Relaxed structures: CuI

A second layer was laid on a sheet of CuI, in different stackings. The atoms and the in-plane lattice relaxed, and the threefold axis kept the layers from sliding.

A sheet of CuI, relaxed in PBE+D3(BJ) (VASP):
4
Lattice="4.0827 0 0 -2.0414 3.5357 0 0 0 16.8381" pbc="T T F"
I 0 0 6.49
Cu 2.041 1.179 7.754
Cu 0 0 9.082
I 2.041 1.179 10.346

A sheet of CuI, relaxed in r2SCAN+D3(BJ) (GPAW):
4
Lattice="4.1181 0 0 -2.059 3.5664 0 0 0 16.8381" pbc="T T F"
I 0 0 6.493
Cu 2.059 1.189 7.75
Cu 0 0 9.086
I 2.059 1.189 10.343

A sheet of CuI, relaxed in revPBE+D3(BJ) (CP2K):
4
Lattice="4.0804 0 0 -2.0402 3.5338 0 0 0 16.8381" pbc="T T F"
I 0 0 6.444
Cu 2.04 1.178 7.756
Cu 0 0 9.08
I 2.04 1.178 10.392

A sheet of CuI, two layers, parallel, I over Cu, relaxed in PBE+D3(BJ) (VASP):
8
Lattice="4.0818 0 0 -2.0409 3.5349 0 0 0 23.7685" pbc="T T F"
I 0 2.357 6.402
Cu 0 0 7.663
Cu 0 2.357 9.002
I 0 0 10.25
I 0 2.357 13.519
Cu 0 0 14.767
Cu 0 2.357 16.105
I 0 0 17.367

A sheet of CuI, two layers, parallel, I over Cu, relaxed in r2SCAN+D3(BJ) (GPAW):
8
Lattice="4.115 0 0 -2.0575 3.5637 0 0 0 23.7685" pbc="T T F"
I 0 2.376 6.34
Cu 0 0 7.599
Cu 0 2.376 8.938
I 0 0 10.187
I 0 2.376 13.581
Cu 0 0 14.83
Cu 0 2.376 16.169
I 0 0 17.428

A sheet of CuI, two layers, parallel, I over Cu, relaxed in revPBE+D3(BJ) (CP2K):
8
Lattice="4.0665 0 0 -2.0333 3.5217 0 0 0 23.7685" pbc="T T F"
I 0 2.348 6.235
Cu 0 0 7.549
Cu 0 2.348 8.876
I 0 0 10.191
I 0 2.348 13.578
Cu 0 0 14.892
Cu 0 2.348 16.22
I 0 0 17.534

A sheet of CuI, two layers, parallel, I over I, relaxed in PBE+D3(BJ) (VASP):
8
Lattice="4.078 0 0 -2.039 3.5316 0 0 0 24.4685" pbc="T T F"
I 0 2.354 6.45
Cu 0 0 7.716
Cu 0 2.354 9.047
I 0 0 10.303
I 0 0 14.165
Cu 2.039 1.177 15.421
Cu 0 0 16.753
I 2.039 1.177 18.019

A sheet of CuI, two layers, parallel, I over I, relaxed in r2SCAN+D3(BJ) (GPAW):
8
Lattice="4.1152 0 0 -2.0576 3.5638 0 0 0 24.4685" pbc="T T F"
I 0 2.376 6.388
Cu 0 0 7.645
Cu 0 2.376 8.986
I 0 0 10.236
I 0 0 14.232
Cu 2.058 1.188 15.482
Cu 0 0 16.824
I 2.058 1.188 18.08

A sheet of CuI, two layers, parallel, I over I, relaxed in revPBE+D3(BJ) (CP2K):
8
Lattice="4.0736 0 0 -2.0368 3.5278 0 0 0 24.4685" pbc="T T F"
I 0 2.352 6.414
Cu 0 0 7.719
Cu 0 2.352 9.064
I 0 0 10.35
I 0 0 14.119
Cu 2.037 1.176 15.405
Cu 0 0 16.75
I 2.037 1.176 18.054

A sheet of CuI, two layers, turned 180°, I over I, relaxed in PBE+D3(BJ) (VASP):
8
Lattice="4.078 0 0 -2.039 3.5316 0 0 0 24.4685" pbc="T T F"
I 0 2.354 6.449
Cu 0 0 7.715
Cu 0 2.354 9.047
I 0 0 10.302
I 0 0 14.166
Cu 0 2.354 15.422
Cu 0 0 16.754
I 0 2.354 18.019

A sheet of CuI, two layers, turned 180°, I over I, relaxed in r2SCAN+D3(BJ) (GPAW):
8
Lattice="4.1147 0 0 -2.0573 3.5634 0 0 0 24.4685" pbc="T T F"
I 0 2.376 6.38
Cu 0 0 7.637
Cu 0 2.376 8.978
I 0 0 10.229
I 0 0 14.24
Cu 0 2.376 15.491
Cu 0 0 16.831
I 0 2.376 18.089

A sheet of CuI, two layers, turned 180°, I over a hollow, relaxed in PBE+D3(BJ) (VASP):
8
Lattice="4.0816 0 0 -2.0408 3.5347 0 0 0 23.7685" pbc="T T F"
I 0 2.357 6.417
Cu 0 0 7.676
Cu 0 2.357 9.02
I 0 0 10.262
I 2.041 1.178 13.504
Cu 0 0 14.752
Cu 2.041 1.178 16.091
I 0 0 17.353

A sheet of CuI, two layers, turned 180°, I over a hollow, relaxed in r2SCAN+D3(BJ) (GPAW):
8
Lattice="4.1161 0 0 -2.0581 3.5647 0 0 0 23.7685" pbc="T T F"
I 0 2.376 6.35
Cu 0 0 7.606
Cu 0 2.376 8.948
I 0 0 10.194
I 2.058 1.188 13.574
Cu 0 0 14.822
Cu 2.058 1.188 16.162
I 0 0 17.419

A sheet of CuI, two layers, turned 180°, I over a hollow, relaxed in revPBE+D3(BJ) (CP2K):
8
Lattice="4.0785 0 0 -2.0393 3.5321 0 0 0 23.7685" pbc="T T F"
I 0 2.355 6.446
Cu 0 0 7.758
Cu 0 2.355 9.092
I 0 0 10.362
I 2.039 1.177 13.404
Cu 0 0 14.676
Cu 2.039 1.177 16.012
I 0 0 17.324
